Computed properties of Sc5As4Se (Immm)

The starting structure is a calculated one from the Alexandria database (agm006091954).

Our DFT code relaxed the cell in r2SCAN, with our DFT code's soft PAW datasets, plane waves to 500 eV, Gaussian smearing of 0.1 eV. A copy was also relaxed with PBEsol (our DFT code) and the machine-learned potential MACE-MPA-0.

Computing times, on virtual CPUs of a shared AMD EPYC server
Method | k-points | One run
r2SCAN (our DFT code) | 9×9×9 | 83 s on 2 CPUs
r2SCAN (VASP) | 9×9×9 | not given
PBEsol (our DFT code) | 9×9×9 | 1.8 min on 1 CPU
r2SCAN+SOC (our DFT code) | 9×9×9 | 98 s on 6 CPUs
HSE06 (our DFT code) | 9×9×9 | 72 s on 16 CPUs
MACE-MPA-0 | n/a | under 1 s on 1 CPU
One run is the wall time to compute the 10-atom cell from scratch, at fixed geometry with those k-points, plus any analysis of its bands, orbitals and charges, which differs between methods.

The density of states is a broadened average over interpolated bands, and can be 20% or more from the value at the Fermi level itself.

The crystal is orthorhombic (Immm). Its primitive cell in extended XYZ format, in Å:
10
Lattice="-3.8712 0 0 0 5.4638 0 1.9356 -2.7319 -9.6831" pbc="T T T"
Sc 0 0 0
Sc -1.936 2.732 -5.822
Sc 0 0 -3.861
Sc -1.936 2.732 -2.036
Sc 0 0 -7.647
As 0 2.732 -7.765
As -1.936 0 -1.918
As 0 2.732 -3.883
As -1.936 0 -5.8
Se 0 2.732 0

At 0 K, PBEsol finds no imaginary vibration at the zone centre.

Property | Method and value
Formation energy (eV/atom) | r2SCAN gives −1.705, PBEsol gives −1.512, MACE-MPA-0 gives −1.458
Volume per atom (Å³) | r2SCAN gives 20.48, PBEsol gives 19.78, MACE-MPA-0 gives 20.62
Bulk modulus (GPa) | PBEsol gives 92, MACE-MPA-0 gives 80
Density of states at E_F (states/eV per atom) | r2SCAN gives 0.21, PBEsol gives 0.21
Shear modulus (GPa) | PBEsol gives 61, MACE-MPA-0 gives 58
Debye temperature from elasticity (K) | PBEsol gives 422, MACE-MPA-0 gives 416
Highest phonon at Γ (cm⁻¹) | PBEsol gives 262, MACE-MPA-0 gives 243

It has no band gap in r2SCAN, and the states at the Fermi level are mainly Sc d. It has none in HSE06 either.